Relaxed structures: Zr2TiVSi4

Hydrostatic pressure was applied to Zr2TiVSi4. The atoms and the lattice relaxed at each pressure.

Zr2TiVSi4 (Pmm2), unstable to distortion according to a learned potential, relaxed in r2SCAN (VASP):
{"group": "Pmm2", "cell": {"a": 3.618, "b": 7.427, "c": 4.838}, "sites": [["Si", "2g", 0, 0.2391, 0.6292], ["Si", "2h", 0.5, 0.2685, 0.9799], ["Ti", "1c", 0.5, 0, 0.6246], ["V", "1b", 0, 0.5, 0.9701], ["Zr", "1a", 0, 0, 0.1311], ["Zr", "1d", 0.5, 0.5, 0.4619]]}

Zr2TiVSi4 (Pmm2), unstable to distortion according to a learned potential, relaxed in PBEsol (VASP):
{"group": "Pmm2", "cell": {"a": 3.621, "b": 7.342, "c": 4.771}, "sites": [["Si", "2g", 0, 0.2402, 0.6231], ["Si", "2h", 0.5, 0.2669, 0.9859], ["Ti", "1c", 0.5, 0, 0.621], ["V", "1b", 0, 0.5, 0.9732], ["Zr", "1a", 0, 0, 0.1303], ["Zr", "1d", 0.5, 0.5, 0.4635]]}

Zr2TiVSi4 (Pmm2), unstable to distortion according to a learned potential, relaxed in AM05 (SIESTA):
{"group": "Pmm2", "cell": {"a": 3.624, "b": 7.336, "c": 4.76}, "sites": [["Si", "2g", 0, 0.2409, 0.6214], ["Si", "2h", 0.5, 0.266, 0.9875], ["Ti", "1c", 0.5, 0, 0.6179], ["V", "1b", 0, 0.5, 0.9765], ["Zr", "1a", 0, 0, 0.1284], ["Zr", "1d", 0.5, 0.5, 0.4654]]}

Zr2TiVSi4 (Pmm2), at 3 GPa, relaxed in r2SCAN (VASP):
{"group": "Pmm2", "cell": {"a": 3.604, "b": 7.369, "c": 4.79}, "sites": [["Si", "2g", 0, 0.2394, 0.6277], ["Si", "2h", 0.5, 0.268, 0.9813], ["Ti", "1c", 0.5, 0, 0.6221], ["V", "1b", 0, 0.5, 0.9725], ["Zr", "1a", 0, 0, 0.1307], ["Zr", "1d", 0.5, 0.5, 0.4628]]}

Zr2TiVSi4 (Pmm2), at 3 GPa, relaxed in PBEsol (VASP):
{"group": "Pmm2", "cell": {"a": 3.606, "b": 7.289, "c": 4.724}, "sites": [["Si", "2g", 0, 0.2404, 0.6217], ["Si", "2h", 0.5, 0.2664, 0.9873], ["Ti", "1c", 0.5, 0, 0.6185], ["V", "1b", 0, 0.5, 0.9756], ["Zr", "1a", 0, 0, 0.1296], ["Zr", "1d", 0.5, 0.5, 0.4645]]}

Zr2TiVSi4 (Pmm2), at 3 GPa, relaxed in AM05 (SIESTA):
{"group": "Pmm2", "cell": {"a": 3.609, "b": 7.286, "c": 4.713}, "sites": [["Si", "2g", 0, 0.2411, 0.62], ["Si", "2h", 0.5, 0.2655, 0.9886], ["Ti", "1c", 0.5, 0, 0.6157], ["V", "1b", 0, 0.5, 0.9787], ["Zr", "1a", 0, 0, 0.128], ["Zr", "1d", 0.5, 0.5, 0.4664]]}

Zr2TiVSi4 (Pmm2), at 6 GPa, relaxed in r2SCAN (VASP):
{"group": "Pmm2", "cell": {"a": 3.591, "b": 7.316, "c": 4.745}, "sites": [["Si", "2g", 0, 0.2396, 0.6263], ["Si", "2h", 0.5, 0.2674, 0.9825], ["Ti", "1c", 0.5, 0, 0.6197], ["V", "1b", 0, 0.5, 0.9747], ["Zr", "1a", 0, 0, 0.1302], ["Zr", "1d", 0.5, 0.5, 0.4637]]}

Zr2TiVSi4 (Pmm2), at 6 GPa, relaxed in PBEsol (VASP):
{"group": "Pmm2", "cell": {"a": 3.591, "b": 7.243, "c": 4.681}, "sites": [["Si", "2g", 0, 0.2407, 0.6205], ["Si", "2h", 0.5, 0.2659, 0.9883], ["Ti", "1c", 0.5, 0, 0.6161], ["V", "1b", 0, 0.5, 0.9778], ["Zr", "1a", 0, 0, 0.1289], ["Zr", "1d", 0.5, 0.5, 0.4655]]}

Zr2TiVSi4 (Pmm2), at 6 GPa, relaxed in AM05 (SIESTA):
{"group": "Pmm2", "cell": {"a": 3.595, "b": 7.241, "c": 4.669}, "sites": [["Si", "2g", 0, 0.2414, 0.6186], ["Si", "2h", 0.5, 0.2651, 0.9898], ["Ti", "1c", 0.5, 0, 0.6136], ["V", "1b", 0, 0.5, 0.9808], ["Zr", "1a", 0, 0, 0.1273], ["Zr", "1d", 0.5, 0.5, 0.4674]]}

Zr2TiVSi4 (Pmm2), at 9 GPa, relaxed in r2SCAN (VASP):
{"group": "Pmm2", "cell": {"a": 3.579, "b": 7.266, "c": 4.704}, "sites": [["Si", "2g", 0, 0.2399, 0.6251], ["Si", "2h", 0.5, 0.2669, 0.9837], ["Ti", "1c", 0.5, 0, 0.6173], ["V", "1b", 0, 0.5, 0.9769], ["Zr", "1a", 0, 0, 0.1297], ["Zr", "1d", 0.5, 0.5, 0.4646]]}

Zr2TiVSi4 (Pmm2), at 9 GPa, relaxed in PBEsol (VASP):
{"group": "Pmm2", "cell": {"a": 3.578, "b": 7.2, "c": 4.641}, "sites": [["Si", "2g", 0, 0.2409, 0.6193], ["Si", "2h", 0.5, 0.2655, 0.9893], ["Ti", "1c", 0.5, 0, 0.614], ["V", "1b", 0, 0.5, 0.9799], ["Zr", "1a", 0, 0, 0.1283], ["Zr", "1d", 0.5, 0.5, 0.4665]]}

Zr2TiVSi4 (Pmm2), at 9 GPa, relaxed in AM05 (SIESTA):
{"group": "Pmm2", "cell": {"a": 3.582, "b": 7.201, "c": 4.628}, "sites": [["Si", "2g", 0, 0.2416, 0.6174], ["Si", "2h", 0.5, 0.2647, 0.9909], ["Ti", "1c", 0.5, 0, 0.6115], ["V", "1b", 0, 0.5, 0.9828], ["Zr", "1a", 0, 0, 0.1265], ["Zr", "1d", 0.5, 0.5, 0.4685]]}

Zr2TiVSi4 (Pmm2), at 12 GPa, relaxed in r2SCAN (VASP):
{"group": "Pmm2", "cell": {"a": 3.568, "b": 7.221, "c": 4.666}, "sites": [["Si", "2g", 0, 0.2401, 0.6239], ["Si", "2h", 0.5, 0.2664, 0.9847], ["Ti", "1c", 0.5, 0, 0.6152], ["V", "1b", 0, 0.5, 0.979], ["Zr", "1a", 0, 0, 0.1292], ["Zr", "1d", 0.5, 0.5, 0.4654]]}

Zr2TiVSi4 (Pmm2), at 12 GPa, relaxed in PBEsol (VASP):
{"group": "Pmm2", "cell": {"a": 3.566, "b": 7.161, "c": 4.603}, "sites": [["Si", "2g", 0, 0.2412, 0.6182], ["Si", "2h", 0.5, 0.2651, 0.9903], ["Ti", "1c", 0.5, 0, 0.612], ["V", "1b", 0, 0.5, 0.9819], ["Zr", "1a", 0, 0, 0.1276], ["Zr", "1d", 0.5, 0.5, 0.4675]]}

Zr2TiVSi4 (Pmm2), at 12 GPa, relaxed in AM05 (SIESTA):
{"group": "Pmm2", "cell": {"a": 3.569, "b": 7.164, "c": 4.59}, "sites": [["Si", "2g", 0, 0.2418, 0.6161], ["Si", "2h", 0.5, 0.2643, 0.9921], ["Ti", "1c", 0.5, 0, 0.6096], ["V", "1b", 0, 0.5, 0.9848], ["Zr", "1a", 0, 0, 0.1256], ["Zr", "1d", 0.5, 0.5, 0.4697]]}
